Ga2Al2Sb3As (C2)

Ga2Al2Sb3As was derived from GaAlSb2 (P-4m2; itself made from AlSb by substitution) by replacing 25% of the Sb by As in an ordered pattern, then rearranging the Al and Ga atoms into a pattern of space group C2.

Method
We optimised the atoms and lattice with plane-wave PBE in VASP, keeping the symmetry. We then ran the hybrid HSE06@PBE (GPAW) on the result. For comparison we relaxed it with the machine-learned potential PET-OMat-S.

Computing times, on virtual CPUs of a shared server
Method | k-points | One run
PBE (VASP) | 4×4×3 | not given
rSCAN (GPAW) | 4×4×3 | 27 min on 8 CPUs
HSE06@PBE (GPAW) | 2×2×2 | 3 min on 4 CPUs
PET-OMat-S | n/a | under 1 s on 1 CPU
One run is the wall time to compute the 16-atom cell from scratch, at fixed geometry with those k-points, plus any analysis of its bands, orbitals and charges, which differs between methods.

Structure
Monoclinic, C2 (No. 5), with a = 8.634 Å, b = 12.172 Å, c = 8.641 Å, β = 90.0°
Al 4c (0.251, 0.7451, 0.014), 4c (0.014, 0.5049, 0.250)
Ga 4c (0.249, 0.2458, 0.512), 4c (0.012, 0.0039, 0.750)
As 4c (0.250, 0.1250, 0.750)
Sb 4c (0.250, 0.1249, 0.250), 2b (0, 0.3753, 1/2), 2a (0, 0.8746, 0), 2b (0, 0.8746, 1/2), 2a (0, 0.3754, 0)

Properties
Property | Method and value
Band gap (eV) | PBE gives 0.31, HSE06@PBE gives 0.92
Formation energy (eV/atom) | PBE gives −0.209, PET-OMat-S gives −0.197
Volume per atom (Å³) | PBE gives 28.38, PET-OMat-S gives 28.42
Bulk modulus (GPa) | PET-OMat-S gives 50
Harmonic-mean electron mass (m_e) | PBE gives 0.027
Harmonic-mean hole mass (m_e) | PBE gives 0.07

In PBE the gap is direct in this ordered cell; the valence edge is mainly Sb p and As p; the conduction edge is mainly Ga s and Sb s.

Stability
At 0 K, PET-OMat-S finds no imaginary vibration at the zone centre.